Relaxed structures from a DFT study of P on Mg's site in MgF2 (P42/mnm)

They can include metastable forms and reference structures, such as a clean host or a free molecule. Learned potentials proposed many of the starting structures, and made any amorphous part.

A periodic cell (F52Mg25P, net moment 1 μB), relaxed in HSE06:
78
Lattice="9.2388 0 -3.0447 0 4.6194 -9.1341 4.6194 9.2388 0" pbc="T T T"
P 9.236 4.622 -12.171
Mg 6.923 6.933 -10.673
F 10.16 8.32 -10.662
F 10.146 12.94 -10.659
F 8.381 5.484 -10.598
F 8.329 10.137 -10.648
Mg 11.536 11.53 -10.621
F 6.033 6.014 -9.152
F 7.851 7.812 -9.155
Mg 4.615 4.622 -9.137
F 1.404 6.021 -9.133
F 10.633 6.045 -9.119
F 3.212 7.833 -9.139
Mg 4.621 9.243 -9.145
Mg 9.251 9.21 -9.134
F 10.623 10.628 -9.134
F 6.008 10.66 -9.129
F 7.816 12.47 -9.128
F 12.418 12.483 -9.123
Mg 9.27 4.585 -9.025
F 12.95 10.174 -7.719
F 5.512 3.726 -7.641
F 3.706 5.53 -7.609
F 8.352 5.557 -7.588
Mg 2.333 6.937 -7.585
Mg 6.936 6.925 -7.616
F 5.528 8.311 -7.647
F 10.159 8.328 -7.6
F 8.324 10.096 -7.643
F 3.718 10.154 -7.626
Mg 6.982 11.503 -7.574
Mg 11.532 11.558 -7.608
F 1.055 3.553 -7.162
F 7.739 3.348 -6.128
Mg 4.633 4.613 -6.092
Mg 9.218 4.628 -6.052
F 6.025 6.021 -6.094
F 10.633 6.013 -6.087
F 3.23 7.845 -6.091
F 7.839 7.835 -6.086
Mg 4.645 9.23 -6.126
Mg 9.23 9.244 -6.087
F 6.122 10.513 -6.051
F 10.525 10.716 -6.133
F 3.339 3.14 -6.045
F 12.814 10.312 -5.021
Mg 2.333 2.299 -4.569
Mg 6.882 2.355 -4.606
F 10.143 3.703 -4.552
F 3.703 5.53 -4.579
Mg 2.312 6.929 -4.566
Mg 6.928 6.932 -4.563
Mg 11.53 6.922 -4.592
F 5.513 8.299 -4.593
F 10.157 8.328 -4.569
F 0.915 3.683 -4.458
F 5.537 3.76 -4.535
F 8.335 5.545 -4.532
F 8.352 10.131 -4.538
Mg 4.598 9.269 -3.15
F 1.448 1.374 -3.056
F 6.049 1.385 -3.05
F 3.227 7.815 -3.058
F 3.239 3.23 -3.042
F 7.854 3.196 -3.048
Mg 4.611 4.648 -3.044
Mg 9.241 4.616 -3.033
F 6.014 6.04 -3.027
F 10.65 6.024 -3.039
F 7.833 7.841 -3.029
F 12.45 7.844 -3.038
Mg 9.247 9.234 -3.04
Mg 2.324 2.326 -1.556
F 5.488 8.365 -1.595
F 3.717 0.917 -1.517
F 5.531 3.721 -1.529
F 3.703 5.541 -1.515
Mg 6.935 6.928 -1.507

A periodic cell (F52Mg25P, charge -1), relaxed in HSE06:
78
Lattice="9.2388 0 -3.0447 0 4.6194 -9.1341 4.6194 9.2388 0" pbc="T T T"
Mg 6.927 6.926 -10.674
F 10.163 8.324 -10.652
F 10.139 12.939 -10.655
F 8.333 10.142 -10.645
Mg 11.55 11.529 -10.612
F 8.321 5.535 -10.525
F 7.836 7.841 -9.152
Mg 4.619 9.248 -9.15
Mg 4.608 4.62 -9.138
Mg 9.254 4.595 -9.06
F 6.008 6.028 -9.146
F 1.45 6.083 -9.146
F 10.632 6.055 -9.116
F 3.226 7.851 -9.149
Mg 9.261 9.214 -9.136
F 6.027 10.63 -9.129
F 10.634 10.626 -9.121
F 7.838 12.448 -9.125
F 12.404 12.485 -9.103
F 12.979 10.156 -7.79
F 5.523 3.726 -7.666
F 5.52 8.286 -7.663
F 8.324 10.082 -7.663
F 3.711 5.515 -7.595
F 8.369 5.596 -7.6
Mg 2.327 6.917 -7.607
Mg 6.938 6.924 -7.626
F 10.162 8.336 -7.591
F 3.73 10.139 -7.621
Mg 6.988 11.492 -7.584
Mg 11.572 11.541 -7.563
F 1.158 3.425 -6.852
F 7.644 3.492 -6.129
Mg 4.662 4.588 -6.096
F 6.03 6.023 -6.095
F 10.632 6.032 -6.075
F 3.232 7.824 -6.106
F 7.834 7.833 -6.085
Mg 4.664 9.196 -6.135
Mg 9.206 9.265 -6.081
F 6.205 10.382 -6.054
F 10.449 10.763 -6.138
F 3.441 3.076 -6.034
Mg 9.197 4.661 -6.044
F 12.762 10.48 -5.329
Mg 2.298 2.317 -4.615
Mg 6.885 2.364 -4.593
F 10.13 3.718 -4.558
F 3.7 5.52 -4.589
Mg 2.313 6.93 -4.567
Mg 6.925 6.932 -4.553
Mg 11.534 6.938 -4.572
F 5.495 8.261 -4.584
F 10.151 8.338 -4.581
F 5.542 3.771 -4.511
F 8.344 5.572 -4.516
F 8.341 10.125 -4.517
F 0.879 3.692 -4.388
F 1.474 1.364 -3.082
F 6.023 1.407 -3.054
F 3.226 3.232 -3.052
F 3.222 7.814 -3.06
Mg 4.618 9.26 -3.116
P 9.214 0.006 -3.037
F 7.834 3.228 -3.043
Mg 4.6 4.642 -3.043
Mg 9.24 4.61 -3.027
F 6.027 6.011 -3.03
F 10.635 6.003 -3.03
F 7.856 7.826 -3.034
F 12.393 7.781 -3.023
Mg 9.25 9.235 -3.039
F 5.535 8.312 -1.663
Mg 2.303 2.321 -1.562
F 3.721 0.917 -1.519
F 5.526 3.717 -1.531
F 3.701 5.538 -1.525
Mg 6.925 6.936 -1.506

A periodic cell (F52Mg25P, charge -2, net moment 1 μB), relaxed in HSE06:
78
Lattice="9.2388 0 -3.0447 0 4.6194 -9.1341 4.6194 9.2388 0" pbc="T T T"
F 8.392 10.187 -10.681
Mg 6.881 6.974 -10.617
F 10.12 8.356 -10.616
Mg 11.504 11.581 -10.616
F 10.082 12.969 -10.591
F 8.201 5.699 -10.342
F 4.719 11.713 -9.359
Mg 9.221 4.648 -9.167
Mg 4.535 4.666 -9.112
F 1.468 6.122 -9.127
F 5.899 6.095 -9.082
F 10.632 6.063 -9.091
F 3.234 7.906 -9.122
F 7.768 7.93 -9.07
Mg 4.625 9.321 -9.118
Mg 9.194 9.268 -9.114
F 6.397 10.285 -9.083
F 10.61 10.65 -9.106
F 7.821 12.452 -9.103
F 12.418 12.463 -9.044
F 5.477 3.73 -7.626
F 3.689 5.546 -7.555
F 8.314 5.589 -7.586
Mg 2.258 6.927 -7.628
Mg 6.895 6.946 -7.597
Mg 11.536 6.955 -7.617
F 5.47 8.312 -7.569
F 10.134 8.353 -7.591
F 3.678 10.145 -7.559
F 12.915 10.146 -7.635
Mg 6.945 11.519 -7.589
Mg 11.522 11.555 -7.571
F 8.406 10.194 -7.548
F 1.058 3.632 -7.284
F 7.68 3.404 -6.126
Mg 4.613 4.623 -6.082
Mg 9.189 4.638 -6.104
F 6.01 6.022 -6.059
F 10.581 6.049 -6.113
F 3.187 7.849 -6.09
F 7.813 7.859 -6.071
Mg 4.595 9.235 -6.064
Mg 9.226 9.258 -6.061
F 6.07 10.556 -6.063
F 10.561 10.703 -6.071
F 3.303 3.168 -6.037
F 8.312 1.25 -4.945
Mg 2.293 2.336 -4.579
Mg 6.909 2.375 -4.555
F 10.122 3.752 -4.593
F 3.69 5.536 -4.565
F 8.314 5.535 -4.565
Mg 11.465 6.891 -4.58
F 5.492 8.307 -4.589
F 10.132 8.342 -4.585
F 0.889 3.742 -4.533
F 5.497 3.735 -4.541
Mg 6.909 6.947 -4.526
F 8.32 10.14 -4.53
F 1.402 1.472 -3.115
F 3.21 3.211 -3.052
F 7.991 7.728 -3.095
F 3.206 7.815 -3.053
P 12.936 8.4 -3.05
F 6.023 1.399 -3.039
F 7.769 3.291 -3.01
Mg 4.576 4.614 -3.041
Mg 9.23 4.599 -3.042
F 6.022 5.966 -3.023
F 10.616 5.996 -3.032
Mg 9.235 9.233 -3.025
Mg 4.624 9.283 -2.978
F 5.885 8.406 -1.921
F 3.571 5.433 -1.584
F 3.71 0.938 -1.544
Mg 2.247 2.291 -1.512
F 5.471 3.719 -1.526
Mg 6.934 6.918 -1.493

A periodic cell (F52Mg25P, charge -3), relaxed in HSE06:
78
Lattice="9.2388 0 -3.0447 0 4.6194 -9.1341 4.6194 9.2388 0" pbc="T T T"
Mg 6.909 6.887 -10.726
F 10.195 8.32 -10.652
F 8.395 10.095 -10.67
Mg 11.609 11.505 -10.623
F 10.092 12.822 -10.562
F 8.452 5.957 -10.275
Mg 9.261 4.562 -9.341
F 5.989 6.016 -9.164
F 1.518 6.08 -9.163
F 3.297 7.833 -9.151
Mg 4.608 4.59 -9.137
F 10.717 6.024 -9.082
F 7.743 7.998 -9.075
Mg 4.65 9.247 -9.108
Mg 9.273 9.186 -9.146
F 10.677 10.579 -9.098
F 6.044 10.663 -9.122
F 7.952 12.352 -9.114
F 12.479 12.419 -8.997
Mg 6.976 6.899 -7.664
F 5.554 3.701 -7.632
F 3.761 5.509 -7.606
F 8.385 5.546 -7.621
Mg 2.287 6.848 -7.639
F 5.558 8.299 -7.594
F 10.178 8.303 -7.618
F 8.387 10.111 -7.622
F 12.979 10.09 -7.622
Mg 7.026 11.505 -7.596
Mg 11.594 11.501 -7.566
F 3.738 10.043 -7.545
F 1.41 3.757 -7.242
Mg 9.28 4.598 -6.158
F 7.765 3.352 -6.148
Mg 4.664 4.621 -6.112
F 6.052 6.042 -6.124
F 10.695 5.993 -6.091
F 3.268 7.784 -6.115
F 7.872 7.809 -6.126
Mg 9.248 9.214 -6.099
F 6.108 10.552 -6.092
F 10.576 10.674 -6.093
F 3.478 3.053 -6
Mg 4.67 9.178 -6.04
F 8.331 1.227 -4.936
F 10.179 8.285 -4.677
Mg 2.357 2.286 -4.58
Mg 6.912 2.359 -4.576
F 0.959 3.686 -4.577
F 10.18 3.69 -4.623
F 5.66 3.871 -4.638
F 3.755 5.483 -4.568
F 8.374 5.489 -4.613
Mg 2.354 6.891 -4.582
Mg 7.001 6.924 -4.562
Mg 11.649 6.917 -4.568
F 5.59 8.283 -4.574
F 8.326 10.033 -4.56
F 3.279 7.79 -3.164
F 1.453 1.412 -3.113
F 5.579 1.928 -3.129
F 7.83 3.244 -3.059
Mg 9.285 4.554 -3.085
F 10.656 5.919 -3.058
F 6.127 5.951 -3.06
F 8.103 7.703 -3.124
Mg 9.457 9.235 -3.057
F 3.241 3.22 -3.048
Mg 4.705 4.548 -3.047
P 12.938 8.281 -2.986
Mg 4.659 9.198 -2.871
F 11.631 9.503 -2.902
F 5.968 8.339 -1.869
F 3.775 0.851 -1.555
F 3.761 5.452 -1.565
Mg 2.319 2.23 -1.538
F 5.617 3.783 -1.454
Mg 7.061 6.905 -1.546

A periodic cell (F52Mg25P, charge +3), relaxed in DD-RSH-CAM:
78
Lattice="9.2388 0 -3.0447 0 4.6194 -9.1341 4.6194 9.2388 0" pbc="T T T"
F 8.464 5.391 -11.034
Mg 6.759 7.089 -10.661
F 10.202 8.261 -10.675
F 10.174 12.947 -10.669
F 8.442 10.051 -10.63
Mg 11.445 11.466 -10.527
F 6.059 6.02 -9.186
F 10.61 5.974 -9.198
F 7.864 7.746 -9.185
F 3.146 7.777 -9.154
F 7.867 12.409 -9.153
F 12.479 12.498 -9.178
Mg 4.649 4.619 -9.144
F 1.121 5.741 -9.138
Mg 9.307 9.116 -9.11
Mg 4.572 9.282 -9.145
F 6.064 10.648 -9.149
F 10.648 10.599 -9.043
Mg 9.236 4.615 -8.931
F 5.395 13.078 -7.997
F 3.685 5.534 -7.663
F 5.499 8.347 -7.673
F 12.976 10.193 -7.665
Mg 7.114 11.392 -7.652
F 5.529 3.722 -7.603
Mg 6.918 6.933 -7.602
F 10.18 8.275 -7.577
F 8.414 10.035 -7.614
F 3.691 10.191 -7.641
Mg 11.536 11.556 -7.555
F 8.307 5.495 -7.545
Mg 2.427 6.995 -7.523
F 3.168 3.241 -6.172
Mg 4.65 9.272 -6.156
F 6.027 10.698 -6.176
Mg 4.588 4.668 -6.121
F 6.008 6.046 -6.094
F 10.63 5.986 -6.136
F 7.856 7.811 -6.084
Mg 9.275 9.189 -6.057
F 7.836 3.16 -6.002
Mg 9.213 4.585 -6.023
F 3.232 7.871 -6.041
F 10.695 10.617 -6.006
Mg 11.436 6.862 -4.655
Mg 2.328 2.301 -4.622
F 5.45 3.822 -4.564
F 3.683 5.583 -4.601
Mg 2.312 6.929 -4.567
Mg 6.944 6.924 -4.576
F 5.556 8.363 -4.633
F 8.334 10.136 -4.576
Mg 6.749 2.465 -4.526
F 0.887 3.664 -4.513
F 10.173 3.668 -4.538
F 8.364 5.51 -4.505
F 10.179 8.324 -4.514
F 8.462 0.775 -4.184
Mg 4.627 9.243 -3.246
F 3.215 3.26 -3.135
Mg 4.557 4.741 -3.068
F 1.384 1.359 -3.001
F 5.995 1.448 -3.025
F 7.798 3.21 -3.028
Mg 9.291 4.575 -3.033
F 5.999 6.111 -2.992
F 10.717 6.081 -3.025
F 7.804 7.837 -2.992
F 3.253 7.883 -2.98
F 12.747 8.119 -3.042
Mg 9.213 9.24 -3.034
Mg 2.418 2.391 -1.653
F 3.689 0.911 -1.509
F 5.421 3.807 -1.548
F 3.663 5.597 -1.503
Mg 7.104 6.769 -1.518
F 5.392 8.464 -1.141
P 0.003 0.004 0.001

A periodic cell (F52Mg25P, charge +2, net moment 1 μB), relaxed in DD-RSH-CAM:
78
Lattice="9.2388 0 -3.0447 0 4.6194 -9.1341 4.6194 9.2388 0" pbc="T T T"
F 8.512 5.349 -11.022
Mg 6.747 7.102 -10.667
F 10.159 8.302 -10.671
F 8.372 10.118 -10.652
F 10.188 12.958 -10.671
Mg 11.484 11.491 -10.541
F 6.057 6.017 -9.199
F 10.611 6.029 -9.159
F 7.837 7.779 -9.198
F 6.018 10.672 -9.153
F 7.834 12.448 -9.157
Mg 4.635 4.605 -9.143
F 1.196 5.765 -9.13
F 3.135 7.777 -9.15
Mg 9.237 9.201 -9.122
Mg 4.574 9.288 -9.144
F 10.641 10.614 -9.068
F 12.457 12.463 -9.12
P 4.645 13.831 -9.127
Mg 9.337 4.516 -8.977
F 3.687 5.54 -7.656
F 5.5 8.33 -7.683
F 5.529 3.716 -7.607
F 8.35 5.466 -7.607
Mg 6.94 6.91 -7.626
Mg 11.525 6.958 -7.623
F 10.141 8.325 -7.607
F 8.348 10.112 -7.616
F 12.998 10.136 -7.617
F 3.696 10.174 -7.628
Mg 6.985 11.51 -7.627
Mg 11.554 11.533 -7.564
F 0.91 3.705 -7.484
Mg 2.376 6.985 -7.535
F 3.219 3.22 -6.111
Mg 4.585 4.663 -6.125
F 6.036 6.012 -6.125
F 10.626 6.006 -6.127
F 7.871 7.797 -6.117
F 3.22 7.873 -6.069
Mg 9.243 9.224 -6.086
Mg 4.653 9.253 -6.148
F 6.046 10.639 -6.114
F 7.84 3.161 -6.008
Mg 9.233 4.585 -6.042
F 10.684 10.632 -6.017
Mg 11.471 6.896 -4.655
F 5.578 8.304 -4.687
Mg 2.349 2.284 -4.604
F 5.445 3.813 -4.568
F 3.672 5.589 -4.61
Mg 6.967 6.897 -4.603
F 8.356 10.131 -4.566
Mg 6.751 2.472 -4.54
F 0.928 3.653 -4.468
F 10.16 3.671 -4.526
F 8.372 5.498 -4.543
F 10.19 8.345 -4.548
F 8.515 0.726 -4.192
Mg 4.733 9.138 -3.217
F 3.228 3.248 -3.103
Mg 4.546 4.741 -3.079
F 6.027 6.039 -3.07
F 7.864 7.807 -3.067
F 1.415 1.385 -3.044
F 6.018 1.443 -3.035
F 7.795 3.21 -3.034
Mg 9.266 4.621 -3.029
F 10.718 6.098 -3.031
F 3.21 7.87 -3.04
F 12.702 8.045 -3.037
Mg 9.229 9.222 -3.046
F 5.545 8.32 -1.682
Mg 2.39 2.36 -1.634
F 5.409 3.804 -1.551
Mg 6.974 6.893 -1.553
F 3.709 0.906 -1.525
F 3.664 5.591 -1.516

A periodic cell (F52Mg25P, charge +1), relaxed in DD-RSH-CAM:
78
Lattice="9.2388 0 -3.0447 0 4.6194 -9.1341 4.6194 9.2388 0" pbc="T T T"
F 8.501 5.376 -11.013
Mg 6.777 7.074 -10.669
F 10.149 8.336 -10.659
F 10.144 12.962 -10.652
F 8.348 10.114 -10.648
Mg 11.519 11.553 -10.619
F 6.059 6.01 -9.195
F 7.846 7.775 -9.194
Mg 4.582 9.293 -9.153
Mg 4.611 4.601 -9.139
F 1.246 6.05 -9.136
F 10.596 6.054 -9.137
F 3.178 7.821 -9.144
Mg 9.246 9.229 -9.13
F 10.653 10.645 -9.115
F 6.017 10.667 -9.147
F 7.822 12.448 -9.146
F 12.441 12.49 -9.114
P 4.658 13.849 -9.137
Mg 9.341 4.522 -8.948
F 5.512 8.325 -7.692
F 5.525 3.718 -7.609
F 3.679 5.528 -7.643
F 8.352 5.479 -7.587
Mg 6.938 6.91 -7.628
Mg 2.321 6.963 -7.587
Mg 11.525 6.966 -7.62
F 10.141 8.347 -7.614
F 8.353 10.119 -7.619
F 12.99 10.139 -7.649
F 3.714 10.187 -7.633
Mg 6.968 11.517 -7.596
Mg 11.552 11.541 -7.594
F 1.027 3.608 -7.218
Mg 4.643 9.239 -6.168
F 3.295 3.166 -6.06
Mg 4.588 4.646 -6.115
F 6.034 6 -6.133
F 10.64 6.039 -6.096
F 7.861 7.798 -6.124
F 3.205 7.857 -6.103
Mg 9.233 9.23 -6.087
F 6.089 10.564 -6.067
F 7.847 3.161 -6.023
Mg 9.251 4.608 -6.028
F 10.689 10.633 -6.037
F 5.554 8.272 -4.726
Mg 2.349 2.283 -4.576
F 5.459 3.781 -4.566
F 8.352 5.489 -4.556
F 3.674 5.572 -4.601
Mg 6.96 6.888 -4.601
Mg 11.509 6.952 -4.596
F 10.162 8.356 -4.575
Mg 6.783 2.444 -4.548
F 10.156 3.707 -4.529
F 8.356 10.127 -4.548
F 0.942 3.672 -4.425
F 8.493 0.762 -4.207
Mg 4.73 9.141 -3.253
F 3.225 3.226 -3.053
Mg 4.553 4.706 -3.072
F 6.063 5.957 -3.103
F 7.917 7.761 -3.1
F 3.196 7.893 -3.061
F 1.393 1.401 -3.047
F 6.022 1.435 -3.037
F 7.803 3.206 -3.038
Mg 9.258 4.633 -3.028
F 10.67 6.059 -3.038
F 12.396 7.99 -3.038
Mg 9.231 9.211 -3.044
F 5.642 8.225 -1.929
Mg 2.335 2.335 -1.567
Mg 6.959 6.896 -1.567
F 3.695 0.899 -1.522
F 5.436 3.785 -1.545
F 3.686 5.597 -1.528

A periodic cell (F52Mg25P, net moment 1 μB), relaxed in DD-RSH-CAM:
78
Lattice="9.2388 0 -3.0447 0 4.6194 -9.1341 4.6194 9.2388 0" pbc="T T T"
P 9.235 4.623 -12.167
Mg 6.921 6.937 -10.675
F 10.15 8.326 -10.661
F 8.335 10.131 -10.651
F 10.142 12.949 -10.66
F 8.405 5.458 -10.609
Mg 11.535 11.527 -10.622
F 6.043 6.02 -9.155
F 7.844 7.804 -9.157
Mg 4.616 4.623 -9.137
F 1.403 6.024 -9.129
F 10.645 6.049 -9.116
F 3.206 7.826 -9.137
Mg 4.622 9.243 -9.143
Mg 9.246 9.214 -9.134
F 10.625 10.635 -9.139
F 6.017 10.664 -9.128
F 7.812 12.461 -9.127
F 12.414 12.47 -9.124
Mg 9.283 4.572 -9.017
F 12.95 10.164 -7.728
F 5.504 3.736 -7.64
F 3.712 5.528 -7.611
F 8.357 5.544 -7.592
Mg 2.334 6.94 -7.581
Mg 6.938 6.922 -7.616
F 5.526 8.32 -7.646
F 10.148 8.331 -7.606
F 3.723 10.145 -7.628
F 8.33 10.094 -7.638
Mg 6.982 11.502 -7.561
Mg 11.529 11.559 -7.614
F 1.07 3.542 -7.127
F 7.736 3.341 -6.137
Mg 4.63 4.614 -6.091
Mg 9.217 4.626 -6.051
F 6.031 6.027 -6.094
F 10.636 6.021 -6.085
F 3.227 7.837 -6.092
F 7.833 7.828 -6.086
Mg 4.647 9.232 -6.126
Mg 9.234 9.242 -6.088
F 10.529 10.719 -6.143
F 3.335 3.137 -6.035
F 6.126 10.519 -6.042
F 12.798 10.321 -5.055
Mg 2.336 2.297 -4.563
Mg 6.881 2.356 -4.62
F 3.713 5.527 -4.574
Mg 2.312 6.929 -4.566
Mg 6.925 6.934 -4.563
Mg 11.529 6.92 -4.595
F 5.508 8.313 -4.59
F 10.151 8.33 -4.567
F 10.138 3.713 -4.549
F 5.531 3.761 -4.54
F 8.337 5.537 -4.534
F 8.36 10.121 -4.539
F 0.915 3.692 -4.448
Mg 4.587 9.28 -3.157
F 1.452 1.388 -3.054
F 6.053 1.394 -3.051
F 3.214 7.811 -3.062
F 3.238 3.223 -3.037
F 7.846 3.191 -3.049
Mg 4.615 4.645 -3.045
Mg 9.24 4.617 -3.034
F 6.021 6.047 -3.026
F 10.657 6.032 -3.04
F 7.825 7.833 -3.027
F 12.449 7.843 -3.038
Mg 9.245 9.233 -3.041
Mg 2.325 2.328 -1.553
F 5.469 8.385 -1.591
F 3.72 0.909 -1.516
F 5.525 3.728 -1.527
F 3.712 5.535 -1.516
Mg 6.935 6.927 -1.506

A periodic cell (F52Mg25P, charge -1), relaxed in DD-RSH-CAM:
78
Lattice="9.2388 0 -3.0447 0 4.6194 -9.1341 4.6194 9.2388 0" pbc="T T T"
P 9.213 4.626 -12.155
Mg 6.928 6.926 -10.677
F 10.149 8.333 -10.651
F 10.134 12.948 -10.657
F 8.334 10.134 -10.649
Mg 11.542 11.522 -10.613
F 8.329 5.524 -10.515
Mg 4.612 4.62 -9.136
F 6.019 6.035 -9.146
F 1.472 6.109 -9.138
F 10.644 6.059 -9.112
F 3.227 7.85 -9.145
F 7.829 7.83 -9.149
Mg 4.626 9.245 -9.147
Mg 9.249 9.22 -9.136
F 6.031 10.635 -9.127
F 10.63 10.63 -9.128
F 7.836 12.444 -9.123
F 12.403 12.469 -9.108
Mg 9.263 4.585 -9.049
F 12.976 10.146 -7.793
F 5.515 3.737 -7.659
F 5.524 8.3 -7.654
F 8.328 10.081 -7.652
F 3.721 5.518 -7.599
F 8.364 5.58 -7.601
Mg 2.333 6.928 -7.597
Mg 6.937 6.923 -7.621
F 10.148 8.337 -7.601
F 3.734 10.13 -7.625
Mg 6.989 11.492 -7.573
Mg 11.565 11.54 -7.576
F 1.168 3.433 -6.842
F 10.455 10.76 -6.152
F 7.658 3.462 -6.141
Mg 4.655 4.591 -6.095
F 6.034 6.027 -6.095
F 10.631 6.035 -6.078
F 3.233 7.821 -6.102
F 7.831 7.829 -6.086
Mg 4.665 9.204 -6.131
Mg 9.214 9.261 -6.083
F 3.427 3.083 -6.021
Mg 9.196 4.654 -6.048
F 6.197 10.409 -6.043
F 12.741 10.456 -5.337
Mg 2.305 2.316 -4.6
Mg 6.884 2.362 -4.608
F 10.126 3.73 -4.554
F 3.713 5.518 -4.58
Mg 2.312 6.93 -4.567
Mg 6.926 6.932 -4.558
Mg 11.529 6.931 -4.582
F 5.502 8.276 -4.585
F 10.141 8.337 -4.577
F 5.538 3.772 -4.522
F 8.34 5.557 -4.526
F 8.35 10.115 -4.522
F 0.886 3.705 -4.386
F 1.472 1.383 -3.076
F 6.025 1.414 -3.055
F 3.211 7.805 -3.066
Mg 4.61 9.266 -3.126
F 3.232 3.228 -3.045
F 7.828 3.222 -3.047
Mg 4.611 4.639 -3.044
Mg 9.233 4.614 -3.03
F 6.035 6.021 -3.034
F 10.635 6.006 -3.034
F 7.847 7.819 -3.036
F 12.369 7.763 -3.027
Mg 9.247 9.236 -3.04
F 5.532 8.318 -1.686
Mg 2.31 2.329 -1.561
F 3.726 0.909 -1.518
F 5.524 3.725 -1.529
F 3.713 5.53 -1.525
Mg 6.922 6.939 -1.502

A periodic cell (F52Mg25P, charge -2, net moment 1 μB), relaxed in DD-RSH-CAM:
78
Lattice="9.2388 0 -3.0447 0 4.6194 -9.1341 4.6194 9.2388 0" pbc="T T T"
F 8.386 10.166 -10.679
Mg 6.879 6.975 -10.611
F 10.117 8.366 -10.615
Mg 11.47 11.545 -10.592
F 10.064 12.964 -10.592
F 8.18 5.714 -10.26
F 4.706 11.757 -9.325
Mg 9.222 4.643 -9.149
Mg 4.542 4.666 -9.108
F 5.893 6.109 -9.074
F 10.65 6.071 -9.098
F 1.532 6.184 -9.131
F 3.266 7.934 -9.12
F 7.75 7.939 -9.064
Mg 4.646 9.328 -9.115
Mg 9.184 9.258 -9.112
F 6.38 10.335 -9.084
F 10.594 10.644 -9.092
F 7.817 12.455 -9.105
F 12.393 12.448 -9.042
F 12.928 10.144 -7.655
F 5.468 3.736 -7.62
F 3.702 5.542 -7.554
F 8.311 5.577 -7.569
Mg 6.897 6.946 -7.596
Mg 2.288 6.955 -7.619
Mg 11.534 6.951 -7.623
F 5.486 8.333 -7.566
F 10.121 8.35 -7.595
F 3.691 10.14 -7.559
F 8.396 10.174 -7.551
Mg 6.957 11.521 -7.577
Mg 11.521 11.552 -7.57
F 1.06 3.603 -7.226
F 7.679 3.388 -6.129
Mg 4.616 4.624 -6.079
Mg 9.175 4.631 -6.101
F 6.014 6.03 -6.061
F 10.579 6.034 -6.125
F 3.194 7.849 -6.084
F 7.812 7.848 -6.072
Mg 4.609 9.24 -6.069
Mg 9.222 9.256 -6.065
F 10.548 10.711 -6.086
F 3.305 3.165 -6.026
F 6.09 10.559 -6.048
F 8.268 1.226 -5.015
Mg 2.296 2.337 -4.572
Mg 6.902 2.365 -4.565
F 10.119 3.76 -4.594
F 3.701 5.531 -4.568
F 8.316 5.525 -4.564
Mg 11.433 6.865 -4.61
F 5.499 8.315 -4.606
F 10.114 8.336 -4.593
F 0.878 3.74 -4.514
F 5.5 3.741 -4.542
Mg 6.912 6.948 -4.532
F 8.336 10.136 -4.531
F 1.43 1.476 -3.096
F 3.219 3.223 -3.056
F 7.981 7.736 -3.102
F 3.176 7.802 -3.068
P 12.891 8.375 -3.061
F 6.018 1.407 -3.036
F 7.776 3.263 -3.017
Mg 4.591 4.625 -3.045
Mg 9.22 4.589 -3.042
F 6.049 5.96 -3.037
F 10.601 5.987 -3.044
Mg 9.233 9.231 -3.028
Mg 4.63 9.283 -3.003
F 5.844 8.344 -1.965
F 3.606 5.459 -1.586
F 3.722 0.931 -1.543
Mg 2.284 2.324 -1.518
F 5.482 3.742 -1.529
Mg 6.95 6.918 -1.505

A periodic cell (F52Mg25P, charge -3), relaxed in DD-RSH-CAM:
78
Lattice="9.2388 0 -3.0447 0 4.6194 -9.1341 4.6194 9.2388 0" pbc="T T T"
Mg 6.902 6.909 -10.708
F 8.399 10.093 -10.663
F 10.184 8.324 -10.643
Mg 11.593 11.482 -10.603
F 10.084 12.833 -10.553
F 8.37 5.903 -10.221
Mg 9.254 4.562 -9.307
F 1.585 6.142 -9.164
F 3.318 7.858 -9.152
Mg 4.612 4.595 -9.134
F 5.974 6.045 -9.144
F 10.726 6.043 -9.106
F 7.754 7.989 -9.064
Mg 9.267 9.19 -9.141
Mg 4.667 9.257 -9.114
F 10.676 10.577 -9.091
F 6.074 10.651 -9.122
F 7.928 12.372 -9.114
F 12.467 12.41 -8.984
Mg 6.979 6.904 -7.654
F 5.54 3.708 -7.629
F 3.77 5.506 -7.598
F 8.383 5.545 -7.592
Mg 2.321 6.881 -7.631
F 5.567 8.312 -7.596
F 10.166 8.311 -7.622
F 8.395 10.116 -7.62
F 12.992 10.091 -7.641
Mg 7.031 11.508 -7.59
Mg 11.596 11.502 -7.563
F 3.755 10.036 -7.543
F 1.364 3.694 -7.172
F 7.756 3.347 -6.144
Mg 4.67 4.619 -6.11
Mg 9.269 4.596 -6.145
F 6.065 6.038 -6.121
F 10.693 5.991 -6.111
F 3.269 7.79 -6.113
F 7.87 7.812 -6.121
Mg 9.249 9.22 -6.099
F 6.137 10.543 -6.077
F 10.572 10.688 -6.108
F 3.459 3.072 -5.997
Mg 4.684 9.182 -6.047
F 8.283 1.209 -4.992
F 10.159 8.288 -4.684
Mg 2.363 2.288 -4.576
Mg 6.908 2.368 -4.581
F 10.178 3.702 -4.622
F 5.634 3.855 -4.632
F 3.763 5.488 -4.578
F 8.379 5.482 -4.607
Mg 2.349 6.891 -4.597
Mg 7.006 6.927 -4.565
Mg 11.624 6.893 -4.602
F 5.591 8.279 -4.601
F 8.358 10.051 -4.561
F 0.954 3.687 -4.543
F 3.258 7.784 -3.189
F 1.479 1.422 -3.097
F 5.635 1.911 -3.117
F 3.263 3.219 -3.056
F 7.836 3.23 -3.056
Mg 9.282 4.55 -3.079
Mg 4.708 4.568 -3.053
F 6.152 5.938 -3.077
F 10.644 5.903 -3.056
F 8.092 7.707 -3.127
Mg 9.462 9.235 -3.059
P 12.891 8.27 -2.998
Mg 4.649 9.198 -2.892
F 11.616 9.455 -2.92
F 5.939 8.282 -1.945
F 3.798 0.859 -1.555
F 3.771 5.448 -1.577
Mg 7.068 6.906 -1.555
Mg 2.352 2.26 -1.55
F 5.612 3.792 -1.468
